Computed properties of LuAuPd4 (F-43m)

LuAuPd4 was derived from ErAuCu4 (F-43m) by replacing Cu by Pd, then replacing Er by Lu.

Method
PBEsol: plane-wave DFT (our DFT code), gave the structure
HSE06: hybrid DFT (our DFT code), relaxed for itself
PET-OMat-S: machine-learned potential, relaxed for itself
r2SCAN: meta-GGA DFT (our DFT code), relaxed for itself

Computing times, on virtual CPUs of a shared AMD EPYC server
Method | k-points | One run
PBEsol (our DFT code) | 9×9×9 | 41 s on 1 CPU
r2SCAN (our DFT code) | 9×9×9 | 31 s on 1 CPU
MS0 (VASP) | 9×9×9 | not given
HSE06 (our DFT code) | 7×7×7 | 47 s on 8 CPUs
HISS (our DFT code) | 7×7×7 | 80 s on 8 CPUs
PET-OMat-S | n/a | under 1 s on 1 CPU
One run is the wall time to compute the 6-atom cell from scratch, at fixed geometry with those k-points, plus any analysis of its bands, orbitals and charges, which differs between methods.

HSE06 tends to make a metal's bands too wide and its moments too large, so a GGA is often nearer to measurement. The density of states is a broadened average over interpolated bands, and can be 20% or more from the value at the Fermi level itself.

Structure
The crystal is cubic (F-43m). Its primitive cell in POSCAR format:
LuAuPd4
1.0
0 3.6818 3.6818
3.6818 0 3.6818
3.6818 3.6818 0
Pd Lu Au
4 1 1
Direct
0.3753 0.874 0.3753
0.3753 0.3753 0.874
0.3753 0.3753 0.3753
0.874 0.3753 0.3753
0 0 0
0.75 0.75 0.75

Stability
At 0 K, PBEsol finds no imaginary vibration at the zone centre, though PET-OMat-S finds a vibration that is very soft or unstable.

Properties
Property | PBEsol | HSE06 | PET-OMat-S | r2SCAN
Formation energy (eV/atom) | −0.548 | −0.667 | −0.580 | −0.586
Volume per atom (Å³) | 16.64 | 17.14 | 17.42 | 17.02
Bulk modulus (GPa) | 165 | n/a | 137 | 155
Density of states at E_F (states/eV per atom) | 0.61 | 0.44 | n/a | 0.56
Shear modulus (GPa) | 66 | n/a | 49 | 58
Debye temperature from elasticity (K) | 291 | n/a | 254 | 275
Highest phonon at Γ (cm⁻¹) | 324 | n/a | 301 | 314

It has no band gap in PBEsol, and the states at the Fermi level are mainly Pd d. It has none in HSE06 or HISS either.